Relaxed structures from a DFT study of As on O's site in BeO (P63mc)

They can include metastable forms and reference structures, such as a clean host or a free molecule. Learned potentials proposed many of the starting structures, and made any amorphous part.

A periodic cell (AsBe52O51, charge +4, atomic moments summing to 0.7 μB), relaxed in r2SCAN:
104
Lattice="6.7271 6.991 0 -2.6908 9.3213 0 4.0363 2.3303 8.741" pbc="T T T"
Be 2.684 10.87 0.003
Be 5.292 10.932 0.021
As 6.86 9.297 1.5
O -1.34 8.545 1.645
O 3.965 13.28 1.626
O 1.288 3.786 1.708
O 4.016 3.879 1.671
O -0.005 6.195 1.654
O 2.707 6.202 1.656
O 5.363 6.253 1.667
O 1.34 8.53 1.654
O 4.015 8.562 1.654
O 0.078 10.86 1.657
O 2.707 10.88 1.66
O 5.318 11.011 1.699
Be 5.254 12.606 2.089
Be 2.776 3.054 2.246
Be 4.031 5.397 2.19
Be 1.389 5.568 2.169
Be 0.016 7.755 2.19
Be 2.649 7.781 2.184
Be 1.418 10.074 2.195
Be 4.008 10.118 2.23
Be 2.68 12.424 2.18
Be 4.016 14.806 2.187
Be 5.07 7.633 2.311
Be -1.048 9.938 2.27
Be 6.483 11.238 2.865
O 1.3 5.376 3.785
O -0.002 7.748 3.833
O 2.683 7.739 3.827
O 5.378 7.753 3.836
O 8.073 7.76 3.813
O 1.346 10.072 3.837
O 5.454 12.345 3.776
O 2.705 12.408 3.848
O 4.053 14.737 3.828
O 2.711 3.079 3.876
O 4.038 5.409 3.899
O 4.022 10.065 3.863
O 6.708 10.11 3.901
Be 4.062 3.828 4.326
Be 2.659 6.217 4.339
Be 1.395 3.842 4.439
Be 5.437 6.199 4.362
Be 1.34 8.53 4.387
Be 4.004 8.526 4.411
Be 6.728 8.517 4.396
Be 0.019 10.833 4.396
Be 2.675 10.836 4.378
Be 4.042 13.191 4.354
Be 6.732 13.229 4.412
Be 5.387 15.505 4.393
Be 5.273 10.799 4.519
O 2.675 6.195 5.999
O 5.396 6.192 6.021
O 1.345 8.524 6.025
O 4.035 8.513 6.033
O 6.723 8.521 6.022
O 9.407 8.51 6.015
O 2.695 10.835 6.011
O 8.061 10.861 6.031
O 4.08 13.182 5.982
O 6.74 13.184 6.02
O 5.382 15.514 6.02
O 4.044 3.869 6.149
Be 4.033 5.462 6.112
O 5.362 10.851 6.075
Be 9.306 10.007 6.523
Be 2.83 12.337 6.49
Be 4.068 14.727 6.548
Be 8.065 7.729 6.565
Be 2.68 7.764 6.555
Be 5.382 7.762 6.553
Be 1.342 10.071 6.556
Be 4.022 10.054 6.593
Be 6.71 10.07 6.58
Be 5.414 12.413 6.578
Be 8.063 12.414 6.577
Be 6.731 14.746 6.564
Be 4.052 3.793 7.87
O 2.735 12.392 8.146
O 6.724 5.419 8.21
O 5.384 7.737 8.216
O 8.073 7.749 8.216
O 2.685 7.753 8.207
O 4.035 10.066 8.224
O 6.734 10.081 8.217
O 9.412 10.071 8.181
O 5.395 12.412 8.212
O 8.085 12.424 8.223
O 6.721 14.746 8.211
O 8.069 17.094 8.202
O 4.036 5.313 8.483
Be 5.458 6.24 8.667
Be 4.032 8.528 8.713
Be 6.749 8.541 8.722
Be 9.418 8.527 8.729
Be 2.693 10.85 8.721
Be 5.382 10.857 8.735
Be 8.064 10.871 8.727
Be 4.073 13.181 8.718
Be 5.394 15.523 8.735
Be 8.038 15.555 8.702

A periodic cell (AsBe52O51, charge +3, atomic moments summing to 1.4 μB), relaxed in r2SCAN:
104
Lattice="6.7271 6.991 0 -2.6908 9.3213 0 4.0363 2.3303 8.741" pbc="T T T"
Be 0 6.195 0.003
Be 2.69 6.204 0.003
Be 1.339 8.524 0.015
Be 2.7 10.859 0.015
Be 1.35 13.18 0.016
Be 4.027 13.177 0.019
Be -1.353 8.447 0.064
Be 0.06 10.893 0.065
As 6.912 8.419 1.317
O 1.387 3.906 1.663
O 5.353 6.141 1.665
O 0.02 6.173 1.663
O 2.711 6.204 1.667
O -1.292 8.45 1.717
O 1.348 8.517 1.676
O 4.026 8.511 1.655
O 0.091 10.834 1.722
O 2.737 10.852 1.683
O 5.4 10.88 1.655
O 1.35 13.156 1.691
O 4.03 13.186 1.686
Be 2.715 3.082 2.231
Be 4.003 5.357 2.195
Be 1.389 5.47 2.201
Be 0.061 7.664 2.23
Be 2.655 7.748 2.204
Be 1.456 10.057 2.218
Be 4.069 10.075 2.205
Be 2.705 12.397 2.199
Be 5.369 12.453 2.196
Be 4.037 14.713 2.231
Be 5.043 7.531 2.316
Be 6.753 10.486 2.317
Be -0.905 9.813 2.44
O 1.354 5.417 3.842
O 5.386 7.736 3.828
O 2.702 7.751 3.846
O 4.055 10.069 3.846
O 6.738 10.085 3.829
O 5.396 12.404 3.843
O 2.697 3.084 3.881
O 4.04 5.413 3.861
O 0.017 7.732 3.869
O 8.123 7.715 3.911
O 1.364 10.06 3.856
O 2.689 12.407 3.945
O 4.05 14.737 3.859
Be 4.005 3.887 4.317
Be 1.354 3.883 4.395
Be 2.679 6.213 4.375
Be 5.41 6.18 4.393
Be 1.354 8.508 4.412
Be 4.029 8.534 4.41
Be 6.744 8.519 4.383
Be 0.042 10.847 4.425
Be 2.705 10.786 4.357
Be 5.366 10.86 4.409
Be 4.098 13.207 4.357
Be 6.74 13.176 4.406
Be 5.397 15.469 4.449
O 2.673 6.221 6.01
O 5.404 6.219 6.014
O 1.341 8.53 6.05
O 4.037 8.534 6.038
O 6.733 8.533 6.015
O 9.416 8.499 6.035
O 2.688 10.842 6.028
O 5.37 10.86 6.037
O 8.046 10.863 6.013
Be 2.734 12.381 6.021
O 4.045 13.189 6.03
O 6.722 13.181 6.046
O 4.039 3.865 6.135
O 5.378 15.494 6.064
Be 4.036 5.59 6.473
Be 9.274 9.997 6.485
Be 8.055 7.72 6.572
Be 2.679 7.775 6.575
Be 5.393 7.781 6.564
Be 1.342 10.063 6.587
Be 4.042 10.079 6.583
Be 6.701 10.081 6.567
Be 5.39 12.404 6.584
Be 8.06 12.422 6.567
Be 4.04 14.739 6.587
Be 6.731 14.73 6.59
Be 3.977 3.903 7.773
O 4.028 5.47 8.121
O 9.371 10.065 8.128
O 6.714 5.406 8.24
O 8.061 7.737 8.22
O 2.686 7.761 8.223
O 5.385 7.763 8.209
O 4.017 10.103 8.228
O 6.714 10.085 8.213
O 5.357 12.412 8.236
O 8.074 12.409 8.219
O 6.725 14.735 8.239
O 8.069 17.08 8.241
O 2.525 12.501 8.545
Be 5.398 6.232 8.725
Be 9.393 8.494 8.727
Be 8.044 10.865 8.726
Be 9.401 13.209 8.726

A periodic cell (AsBe52O51, charge +4, atomic moments summing to 0.7 μB), relaxed in r2SCAN:
104
Lattice="6.7271 6.991 0 -2.6908 9.3213 0 4.0363 2.3303 8.741" pbc="T T T"
Be 1.343 3.971 0.012
Be 5.327 6.082 0.031
Be -0.02 6.209 0
Be 2.67 6.216 0.01
Be -1.353 8.445 0.026
Be 1.32 8.518 0.012
Be 3.934 8.559 0.015
Be 2.691 10.864 0.019
Be 1.335 13.176 0.008
Be 4.012 13.177 0.014
Be 0.094 10.855 0.119
As 6.586 8.373 0.72
O 1.329 3.872 1.65
O 5.379 10.879 1.64
O 3.995 3.819 1.676
O 5.315 6.122 1.687
O -0.016 6.184 1.657
O 2.672 6.198 1.667
O -1.341 8.487 1.684
O 1.324 8.521 1.664
O 4.039 8.51 1.666
O -0.014 10.84 1.713
O 2.695 10.849 1.688
O 3.997 13.183 1.687
Be 2.657 3.079 2.233
Be 3.958 5.354 2.195
Be 1.336 5.462 2.202
Be 0.02 7.688 2.213
Be 2.621 7.743 2.207
Be 1.391 10.052 2.217
Be 4.048 10.081 2.204
Be 2.671 12.393 2.174
Be 5.347 12.453 2.189
Be 4.014 14.721 2.213
Be 6.71 10.427 2.305
Be 5.041 7.515 2.354
Be -1.04 9.854 2.37
O 1.315 5.418 3.839
O 5.365 7.735 3.839
O 2.672 7.765 3.836
O 1.314 10.063 3.841
O 4.04 10.062 3.832
O 6.714 10.088 3.824
O 5.36 12.412 3.846
O 2.672 3.102 3.872
O 4.005 5.43 3.853
O -0.016 7.741 3.851
O 8.071 7.747 3.857
O 4.032 14.748 3.852
O 2.669 12.404 3.989
Be 3.958 3.922 4.312
Be 2.676 10.711 4.324
Be 4.09 13.235 4.317
Be 1.334 3.885 4.412
Be 2.628 6.23 4.35
Be 5.384 6.188 4.377
Be 1.314 8.514 4.399
Be 4.01 8.528 4.407
Be 6.714 8.533 4.372
Be 0.003 10.875 4.42
Be 5.35 10.863 4.405
Be 6.707 13.186 4.399
Be 5.388 15.506 4.404
Be 2.694 12.313 5.731
O 5.385 6.221 6.001
O 2.609 6.255 5.987
O 1.312 8.546 6.039
O 4.021 8.532 6.032
O 6.721 8.55 6.012
O 2.673 10.805 5.981
O 5.359 10.875 6.035
O 6.679 13.193 6.046
O 5.391 15.545 6.029
O 4.087 3.916 6.096
O 9.418 8.567 6.059
O 8.079 10.874 6.053
O 3.957 13.216 6.076
Be 3.933 5.631 6.405
Be 4.094 14.832 6.496
Be 2.681 3.107 6.552
Be 2.649 7.804 6.563
Be 5.378 7.805 6.561
Be 8.058 7.78 6.563
Be 1.322 10.079 6.576
Be 4.029 10.082 6.567
Be 6.709 10.094 6.564
Be 5.366 12.405 6.599
Be 8.026 12.431 6.565
Be 6.723 14.744 6.578
Be 5.163 4.357 7.373
O 4.108 5.518 8.036
O 6.638 5.367 8.179
O 8.034 7.728 8.219
O 2.669 7.765 8.214
O 5.377 7.79 8.209
O 4.008 10.1 8.212
O 6.707 10.091 8.217
O 5.36 12.414 8.248
O 8.073 12.413 8.224
O 6.697 14.738 8.234
O 8.051 17.081 8.239
O 9.385 10.062 8.283
O 2.618 12.487 8.398
Be 9.39 13.23 8.712

A periodic cell (AsBe112O111, charge -1), relaxed in r2SCAN:
224
Lattice="-1.3454 11.6517 -4.3705 -9.4179 6.991 4.3705 9.4179 -2.3303 8.741" pbc="T T T"
O -1.344 8.538 -2.72
O -2.783 10.762 -2.716
O 0.097 10.761 -2.716
O -4.18 13.182 -2.714
Be -1.344 10.122 -2.187
Be -2.948 12.28 -2.075
O 0.001 3.189 -0.672
O -1.348 5.462 -0.545
O -2.693 7.777 -0.539
O 0.005 7.78 -0.537
O -4.064 10.071 -0.523
O -1.345 10.106 -0.524
O 1.376 10.074 -0.523
O -5.42 12.418 -0.522
O -6.722 14.753 -0.539
O -2.794 12.369 -0.431
Be 0.002 1.554 -0.332
Be -1.326 3.893 0.001
Be -2.69 6.226 -0.004
Be 0.002 6.228 -0.004
Be -4.045 8.535 0.003
Be 1.359 8.538 0.004
Be -1.345 8.555 -0.006
Be -2.711 10.847 0.038
Be 0.022 10.848 0.037
Be -5.394 10.868 0.006
Be -6.741 13.203 0.003
Be -4.071 13.202 0.037
Be -8.065 15.531 -0.006
As 0 1.553 1.649
O -5.384 6.215 1.647
O -2.714 6.261 1.647
O -6.707 8.553 1.614
O 4.046 8.559 1.646
O -8.055 10.889 1.614
O -9.419 13.204 1.645
O -1.345 13.202 1.626
O -8.045 15.493 1.646
O -5.375 15.53 1.647
O -4.042 3.89 1.653
O -1.395 4.026 1.656
O 1.398 4.026 1.656
O 0.002 6.26 1.653
O 2.718 6.261 1.651
O -4.041 8.551 1.653
O -1.347 8.556 1.652
O 1.354 8.554 1.655
O -5.382 10.874 1.659
O -2.695 10.857 1.681
O 0.002 10.859 1.68
O 2.692 10.879 1.655
O -6.723 13.198 1.653
O -4.053 13.21 1.679
Be -2.67 3.098 2.185
Be 2.671 3.095 2.186
Be -4.036 5.441 2.181
Be 4.038 5.439 2.182
Be -1.375 5.517 2.188
Be 1.378 5.517 2.189
Be -5.379 7.768 2.183
Be -2.699 7.791 2.185
Be 0.002 7.793 2.186
Be 2.706 7.793 2.187
Be -6.731 10.096 2.183
Be -4.043 10.098 2.197
Be -1.347 10.098 2.2
Be 1.35 10.102 2.195
Be 4.039 10.107 2.184
Be -8.071 12.432 2.183
Be -5.386 12.422 2.197
Be -2.684 12.432 2.166
Be -0.006 12.434 2.166
Be -6.712 14.741 2.184
Be -9.415 14.759 2.18
Be -4.04 14.757 2.195
Be -8.02 17.025 2.188
Be 1.607 0.627 2.295
Be 0.001 3.408 2.296
O -8.002 7.727 3.697
O 4.08 0.77 3.849
O -2.684 3.104 3.846
O 2.69 3.104 3.847
O 5.386 3.108 3.835
O -6.709 5.423 3.825
O -4.025 5.437 3.833
O 4.032 5.435 3.833
O -1.352 5.477 3.847
O 1.357 5.476 3.848
O -5.362 7.762 3.827
O -2.687 7.782 3.836
O 0.001 7.785 3.838
O 2.69 7.779 3.836
O 5.368 7.756 3.824
O -6.736 10.094 3.84
O -4.043 10.099 3.844
O -1.348 10.102 3.846
O 1.342 10.102 3.84
O 4.021 10.097 3.828
O -5.384 12.422 3.845
O -2.69 12.429 3.833
O 0 12.43 3.832
O -8.068 12.451 3.828
O -6.714 14.757 3.835
O -4.038 14.754 3.837
O 1.452 0.718 3.939
O 0.002 3.227 3.94
Be 0.002 1.553 4.23
Be -2.685 15.523 4.348
Be 4.052 -0.781 4.375
Be 2.729 1.55 4.408
Be 5.401 1.555 4.376
Be -4.029 3.88 4.362
Be -1.359 3.916 4.405
Be 1.364 3.915 4.405
Be 4.034 3.88 4.365
Be -8.057 6.225 4.369
Be -5.371 6.21 4.364
Be -2.692 6.23 4.372
Be 0.003 6.231 4.373
Be 2.698 6.228 4.373
Be 5.377 6.212 4.365
Be -6.731 8.527 4.372
Be -4.032 8.547 4.371
Be 4.035 8.547 4.367
Be -1.344 8.554 4.372
Be 1.346 8.552 4.371
Be 6.717 8.557 4.369
Be -8.089 10.881 4.372
Be -5.393 10.868 4.382
Be -2.696 10.88 4.369
Be -0.003 10.883 4.367
Be 2.688 10.875 4.371
Be 5.39 10.861 4.372
Be -6.722 13.21 4.372
Be -4.035 13.201 4.368
Be -1.345 13.205 4.361
Be 1.348 13.201 4.368
Be -5.374 15.537 4.37
O 6.712 -0.762 5.985
O 2.711 1.558 6.049
O 5.391 1.557 6.027
O -1.359 3.893 6.045
O 1.364 3.891 6.046
O 4.037 3.873 6.019
O 6.726 3.886 6.016
O -5.343 6.195 6.021
O -2.679 6.218 6.022
O 0.003 6.216 6.023
O 2.688 6.21 6.023
O 5.357 6.173 6.015
O -6.579 8.519 6.027
O -3.985 8.548 6.019
O -1.333 8.548 6.019
O 1.337 8.545 6.02
O 4.004 8.527 6.021
O -5.377 10.879 6.028
O -2.692 10.881 6.02
O -0.014 10.879 6.018
O 2.642 10.874 6.019
O -4.033 13.204 6.019
O -1.345 13.205 6.018
O 1.343 13.202 6.018
O -2.689 15.516 5.982
Be 0.002 3.093 6.528
Be -1.351 10.105 6.549
Be -4.033 14.758 6.549
Be -1.344 14.762 6.547
Be 4.047 0.778 6.567
Be 6.736 0.779 6.554
Be 2.7 3.103 6.566
Be 5.387 3.107 6.557
Be 8.071 3.114 6.551
Be -4.017 5.427 6.551
Be -1.341 5.439 6.558
Be 1.347 5.437 6.558
Be 4.028 5.415 6.552
Be 6.728 5.439 6.55
Be 5.333 7.704 6.559
Be -5.298 7.758 6.56
Be -2.667 7.771 6.551
Be 0.002 7.769 6.551
Be 2.678 7.761 6.55
Be -4.035 10.102 6.553
Be 1.321 10.102 6.552
Be 3.957 10.089 6.561
Be -2.69 12.433 6.553
Be -0.003 12.432 6.553
Be 2.69 12.428 6.551
O 8.006 -1.592 8.068
O 4.044 0.776 8.213
O 6.739 0.776 8.21
O 0.002 3.099 8.186
O 2.699 3.101 8.207
O 5.386 3.107 8.207
O -4.023 5.432 8.199
O -1.342 5.438 8.201
O 1.347 5.435 8.2
O 4.034 5.424 8.2
O -2.679 7.772 8.194
O 0.001 7.772 8.196
O 2.683 7.764 8.194
O -1.349 10.107 8.196
O 1.331 10.103 8.199
O -2.691 12.433 8.204
O -0.001 12.432 8.204
O -1.343 14.767 8.205
Be 5.394 1.55 8.749
Be 1.346 3.869 8.719
Be 4.038 3.877 8.743
Be -2.69 6.221 8.724
Be 0.003 6.215 8.723
Be 2.697 6.214 8.724
Be -1.348 8.555 8.723
Be 1.35 8.551 8.723
Be -2.692 10.881 8.738
Be -0.006 10.881 8.738
Be -1.345 13.217 8.745
O 1.348 3.862 10.354
O 0.002 6.217 10.359
O -1.359 8.562 10.355
Be 2.693 3.102 10.92
Be -1.377 5.419 10.851
Be 1.381 5.417 10.851
Be 0.002 7.811 10.852

A periodic cell (AsBe112O111, charge +1, atomic moments summing to 1.4 μB), relaxed in r2SCAN:
224
Lattice="-1.3454 11.6517 -4.3705 -9.4179 6.991 4.3705 9.4179 -2.3303 8.741" pbc="T T T"
O -1.35 8.531 -2.72
O 0.086 10.739 -2.719
O -2.742 10.818 -2.714
O -4.124 13.192 -2.713
Be -1.331 10.071 -2.176
Be -3.057 12.228 -2.039
O -0.002 3.168 -0.626
O -1.351 5.457 -0.545
O -2.695 7.775 -0.54
O 0.002 7.773 -0.536
O -4.045 10.09 -0.534
O -1.344 10.098 -0.53
O 1.362 10.079 -0.528
O -5.393 12.424 -0.533
O -2.734 12.404 -0.494
O -6.722 14.751 -0.539
Be -1.363 3.918 -0.008
Be -2.699 6.229 -0.005
Be -0.002 6.228 -0.003
Be -4.041 8.538 0.001
Be -1.345 8.54 0.001
Be 1.355 8.534 0.006
Be -2.691 10.839 0.036
Be 0.013 10.84 0.035
Be -5.389 10.871 0.005
Be 2.7 10.866 0.005
Be -6.736 13.204 0.001
Be -4.068 13.222 0.037
Be -8.065 15.521 -0.006
Be -9.396 17.833 -0.009
As 0.027 1.566 1.592
O -5.387 6.216 1.645
O -2.72 6.262 1.647
O -6.708 8.551 1.626
O -4.04 8.557 1.648
O -8.058 10.888 1.626
O -9.42 13.2 1.645
O -6.719 13.195 1.648
O -1.345 13.204 1.639
O -8.047 15.485 1.646
O -4.051 3.891 1.652
O -1.422 4.026 1.653
O 1.356 3.96 1.654
O -0.003 6.245 1.655
O 2.702 6.235 1.652
O 1.351 8.55 1.655
O 4.04 8.549 1.651
O -1.347 8.553 1.652
O -5.381 10.876 1.653
O -2.691 10.869 1.664
O -0.001 10.865 1.666
O 2.689 10.876 1.653
O -4.04 13.205 1.664
O -5.375 15.527 1.65
Be -2.711 3.134 2.195
Be 2.695 3.106 2.196
Be -4.044 5.449 2.183
Be 4.036 5.435 2.185
Be -1.391 5.536 2.191
Be 1.366 5.505 2.191
Be -5.368 7.766 2.178
Be -2.701 7.795 2.188
Be 0.002 7.79 2.191
Be 2.697 7.78 2.188
Be -6.722 10.101 2.178
Be -4.042 10.1 2.194
Be -1.346 10.096 2.201
Be 1.347 10.098 2.194
Be 4.023 10.098 2.182
Be -8.068 12.44 2.178
Be -5.383 12.423 2.195
Be -2.69 12.426 2.19
Be 0.002 12.424 2.188
Be -9.414 14.748 2.182
Be -6.71 14.736 2.187
Be -4.039 14.757 2.198
Be -8.011 17.001 2.189
Be 1.636 0.538 2.28
Be -0.072 3.479 2.29
O -8.019 7.734 3.741
Be -9.408 8.548 3.731
O 4.053 0.769 3.841
O -2.69 3.108 3.842
O 2.683 3.101 3.84
O 5.379 3.105 3.836
O -6.713 5.422 3.824
O -4.03 5.437 3.834
O 4.03 5.433 3.835
O -1.352 5.462 3.846
O 1.345 5.454 3.842
O -5.368 7.762 3.829
O -2.688 7.777 3.838
O 0 7.776 3.841
O 2.69 7.771 3.839
O 5.375 7.76 3.832
O -6.737 10.091 3.838
O -4.041 10.099 3.841
O -1.35 10.099 3.844
O 1.341 10.098 3.839
O 4.029 10.097 3.833
O -8.072 12.441 3.83
O -5.385 12.423 3.841
O -2.691 12.427 3.836
O -0.002 12.428 3.835
O -6.719 14.753 3.837
O -4.038 14.752 3.839
O 1.395 0.739 3.883
O -0.009 3.169 3.886
Be 0.01 1.557 4.37
Be 2.719 1.553 4.397
Be 5.389 1.554 4.372
Be -4.04 3.887 4.371
Be -1.371 3.913 4.409
Be 1.362 3.906 4.398
Be 4.036 3.881 4.368
Be -5.371 6.205 4.366
Be -2.695 6.228 4.378
Be -0.002 6.229 4.381
Be 2.692 6.22 4.374
Be 5.375 6.203 4.362
Be -6.7 8.535 4.357
Be -4.027 8.547 4.369
Be -1.344 8.549 4.376
Be 1.343 8.548 4.373
Be 4.029 8.542 4.366
Be 6.717 8.525 4.355
Be -8.068 10.899 4.357
Be -5.383 10.873 4.375
Be -2.694 10.875 4.374
Be -0.005 10.876 4.37
Be 2.679 10.874 4.367
Be 5.359 10.877 4.358
Be -6.722 13.21 4.371
Be -4.037 13.198 4.372
Be -1.347 13.2 4.369
Be 1.344 13.199 4.367
Be -5.379 15.532 4.372
Be -2.691 15.52 4.356
O 6.711 -0.771 6.003
O 2.696 1.552 6.033
O 5.382 1.552 6.023
O -1.352 3.89 6.04
O 1.352 3.888 6.035
O 4.032 3.874 6.017
O 6.721 3.882 6.016
O -5.356 6.195 6.023
O -2.684 6.215 6.028
O 0.001 6.214 6.032
O 2.687 6.209 6.024
O 5.366 6.189 6.015
O -6.643 8.517 6.024
O -4.009 8.545 6.019
O -1.338 8.545 6.026
O 1.338 8.542 6.024
O 4.02 8.535 6.024
O -5.386 10.871 6.024
O -2.695 10.876 6.022
O -0.011 10.877 6.019
O 2.657 10.875 6.018
O -4.039 13.199 6.021
O -1.349 13.203 6.021
O 1.341 13.2 6.016
O -2.696 15.517 6.003
Be 6.722 0.782 6.548
Be 8.064 3.122 6.547
Be -4.045 14.745 6.55
Be -1.346 14.748 6.547
Be 4.039 0.775 6.562
Be 0.001 3.106 6.553
Be 2.695 3.102 6.562
Be 5.379 3.105 6.554
Be -4.019 5.425 6.557
Be -1.343 5.442 6.565
Be 1.344 5.438 6.563
Be 4.027 5.417 6.552
Be 6.722 5.428 6.552
Be 5.332 7.7 6.557
Be -5.308 7.752 6.56
Be -2.676 7.77 6.554
Be -0.001 7.768 6.558
Be 2.676 7.76 6.552
Be -4.033 10.099 6.557
Be -1.351 10.102 6.553
Be 1.321 10.099 6.551
Be 3.948 10.091 6.558
Be -2.693 12.425 6.554
Be -0.004 12.427 6.553
Be 2.68 12.43 6.553
O 8.033 -1.577 8.132
O 4.04 0.774 8.21
O 6.732 0.776 8.21
O -0.001 3.1 8.198
O 2.694 3.101 8.205
O 5.383 3.107 8.205
O -4.03 5.43 8.206
O -1.34 5.438 8.222
O 1.342 5.438 8.22
O 4.037 5.431 8.2
O -2.688 7.769 8.202
O -0.001 7.764 8.218
O 2.69 7.767 8.199
O -1.349 10.104 8.201
O 1.339 10.101 8.2
O -2.693 12.43 8.205
O -0.001 12.43 8.205
O -1.345 14.763 8.209
Be 5.376 1.558 8.743
Be 1.347 3.867 8.722
Be 4.036 3.88 8.737
Be -2.699 6.219 8.726
Be 0.001 6.214 8.732
Be 2.702 6.216 8.723
Be -1.355 8.555 8.723
Be 1.353 8.552 8.722
Be -2.695 10.877 8.736
Be -0.005 10.877 8.736
Be -1.346 13.198 8.741
O 1.348 3.861 10.366
O -1.36 8.559 10.368
O 0.001 6.214 10.451
Be -1.412 5.398 10.849
Be 1.418 5.393 10.844
Be -0.001 7.851 10.845
Be 2.699 3.092 10.916
